Relaxed structures: Co3Pd

Films of Co3Pd with (100) faces were cut to different thicknesses. Each has the bulk's composition, and bare surfaces. The in-plane lattice was held at the bulk's, and all atoms relaxed.

Co3Pd (I4/mmm), spin-polarized, relaxed in r2SCAN+rVV10:
{"group": "I4/mmm", "cell": {"a": 3.64, "c": 7.176}, "sites": [["Co", "2a", 0, 0, 0], ["Co", "4d", 0, 0.5, 0.25], ["Pd", "2b", 0, 0, 0.5]]}

The (100) surface of Co3Pd (I4/mmm), 3.6 Å film, spin-polarized, relaxed in r2SCAN:
8
Lattice="7.1966 0 0 0 3.6556 0 0 0 14.8042" pbc="T T F"
Pd 0 1.828 6.271
Co 1.93 0 6.604
Co 5.267 0 6.604
Co 3.598 1.828 6.781
Co 0 0 8.023
Co 1.668 1.828 8.2
Co 5.528 1.828 8.2
Pd 3.598 0 8.533

The (100) surface of Co3Pd (I4/mmm), 3.6 Å film, spin-polarized, relaxed in PBEsol:
8
Lattice="7.1236 0 0 0 3.6087 0 0 0 14.8042" pbc="T T F"
Pd 0 1.804 6.2
Co 1.961 0 6.664
Co 5.163 0 6.664
Co 3.562 1.804 6.86
Co 0 0 7.944
Co 1.601 1.804 8.141
Co 5.523 1.804 8.141
Pd 3.562 0 8.604

The (100) surface of Co3Pd (I4/mmm), 3.6 Å film, spin-polarized, relaxed in r2SCAN+rVV10:
8
Lattice="7.1761 0 0 0 3.64 0 0 0 14.8042" pbc="T T F"
Pd 0 1.82 6.271
Co 1.924 0 6.602
Co 5.252 0 6.602
Co 3.588 1.82 6.777
Co 0 0 8.027
Co 1.664 1.82 8.202
Co 5.512 1.82 8.202
Pd 3.588 0 8.533

The (100) surface of Co3Pd (I4/mmm), 5.4 Å film, spin-polarized, relaxed in r2SCAN:
12
Lattice="7.1966 0 0 0 3.6556 0 0 0 16.6085" pbc="T T F"
Pd 0 1.828 6.37
Co 3.598 1.828 6.484
Co 1.801 0 6.581
Co 5.395 0 6.581
Co 0 0 8.304
Pd 3.598 0 8.304
Co 1.781 1.828 8.304
Co 5.416 1.828 8.304
Co 1.801 0 10.027
Co 5.395 0 10.027
Co 3.598 1.828 10.124
Pd 0 1.828 10.239

The (100) surface of Co3Pd (I4/mmm), 5.4 Å film, spin-polarized, relaxed in PBEsol:
12
Lattice="7.1236 0 0 0 3.6087 0 0 0 16.6085" pbc="T T F"
Pd 0 1.804 6.441
Co 1.815 0 6.579
Co 5.309 0 6.579
Co 3.562 1.804 6.566
Co 0 0 8.304
Pd 3.562 0 8.304
Co 1.775 1.804 8.304
Co 5.349 1.804 8.304
Co 1.815 0 10.029
Co 5.309 0 10.029
Co 3.562 1.804 10.043
Pd 0 1.804 10.168

The (100) surface of Co3Pd (I4/mmm), 5.4 Å film, spin-polarized, relaxed in r2SCAN+rVV10:
12
Lattice="7.1761 0 0 0 3.64 0 0 0 16.6085" pbc="T T F"
Pd 0 1.82 6.377
Co 3.588 1.82 6.488
Co 1.799 0 6.581
Co 5.377 0 6.581
Co 0 0 8.304
Pd 3.588 0 8.304
Co 1.776 1.82 8.304
Co 5.4 1.82 8.304
Co 1.799 0 10.028
Co 5.377 0 10.028
Co 3.588 1.82 10.12
Pd 0 1.82 10.231

The (100) surface of Co3Pd (I4/mmm), 7.2 Å film, spin-polarized, relaxed in r2SCAN:
16
Lattice="7.1966 0 0 0 3.6556 0 0 0 18.4127" pbc="T T F"
Pd 0 1.828 6.358
Co 3.598 1.828 6.538
Co 1.842 0 6.569
Co 5.354 0 6.569
Co 0 0 8.208
Co 1.8 1.828 8.257
Co 5.396 1.828 8.257
Pd 3.598 0 8.36
Pd 0 1.828 10.052
Co 1.798 0 10.156
Co 5.399 0 10.156
Co 3.598 1.828 10.205
Co 1.756 1.828 11.844
Co 5.441 1.828 11.844
Co 0 0 11.875
Pd 3.598 0 12.054

The (100) surface of Co3Pd (I4/mmm), 7.2 Å film, spin-polarized, relaxed in PBEsol:
16
Lattice="7.1236 0 0 0 3.6087 0 0 0 18.4127" pbc="T T F"
Pd 0 1.804 6.377
Co 1.857 0 6.612
Co 5.267 0 6.612
Co 3.562 1.804 6.624
Co 0 0 8.177
Co 1.774 1.804 8.213
Co 5.35 1.804 8.213
Pd 3.562 0 8.411
Pd 0 1.804 10.002
Co 1.788 0 10.2
Co 5.336 0 10.2
Co 3.562 1.804 10.236
Co 0 0 11.789
Co 1.705 1.804 11.801
Co 5.418 1.804 11.801
Pd 3.562 0 12.036

The (100) surface of Co3Pd (I4/mmm), 7.2 Å film, spin-polarized, relaxed in r2SCAN+rVV10:
16
Lattice="7.1761 0 0 0 3.64 0 0 0 18.4127" pbc="T T F"
Pd 0 1.82 6.366
Co 3.588 1.82 6.542
Co 1.839 0 6.571
Co 5.337 0 6.571
Co 0 0 8.211
Co 1.795 1.82 8.261
Co 5.381 1.82 8.261
Pd 3.588 0 8.364
Pd 0 1.82 10.049
Co 1.793 0 10.152
Co 5.383 0 10.152
Co 3.588 1.82 10.202
Co 1.749 1.82 11.842
Co 5.427 1.82 11.842
Co 0 0 11.871
Pd 3.588 0 12.047
